Computed properties of Ga3AlAsP2Sb (Aem2)

Ga3AlAsP2Sb was derived from Ga3AlAs3Sb (Pmm2; itself made from GaAs by substitution) by replacing 66.7% of the As by P in an ordered pattern, then rearranging the P and As atoms into a pattern of space group Aem2.

PBEsol: plane-wave DFT (our DFT code), gave the structure
HSE06@PBE: hybrid DFT (GPAW), at the PBEsol geometry
PET-OMat-S: machine-learned potential, relaxed for itself

Computing times, on virtual CPUs of a shared Intel Xeon (Granite Rapids) server
Method | k-points | One run
PBEsol (our DFT code) | 4×4×3 | 2.4 min on 1 CPU
HSE06@PBE (GPAW) | 2×2×2 | not given
PET-OMat-S | n/a | under 1 s on 1 CPU
One run is the wall time to compute the 16-atom cell from scratch, at fixed geometry with those k-points, plus any analysis of its bands, orbitals and charges, which differs between methods.

The formation energy's elemental references include orthorhombic P.

Orthorhombic, Aem2 (No. 39), with a = 8.028 Å, b = 8.012 Å, c = 11.294 Å
Al 4c (0.004, 1/4, 0.2586)
Ga 8d (0.231, 0.006, 0.0043), 4c (0.490, 1/4, 0.2317)
P 4c (0.236, 1/4, 0.1251), 4a (0, 0, 0.3755)
As 4c (0.241, 1/4, 0.6257)
Sb 4b (1/2, 0, 0.3748)

Al has 1 As at 2.48 and 3 P at 2.40 Å.

Property | Method and value
Band gap (eV) | PBEsol gives 0.44, HSE06@PBE gives 1.15
Formation energy (eV/atom) | PBEsol gives −0.318, PET-OMat-S gives −0.343
Volume per atom (Å³) | PBEsol gives 22.70, PET-OMat-S gives 23.58
Bulk modulus (GPa) | PET-OMat-S gives 63
Harmonic-mean hole mass (m_e) | PBEsol gives 0.29

In PBEsol the gap is indirect; the valence edge is mainly Sb p and Ga p.

At 0 K, PET-OMat-S finds no imaginary vibration at the zone centre.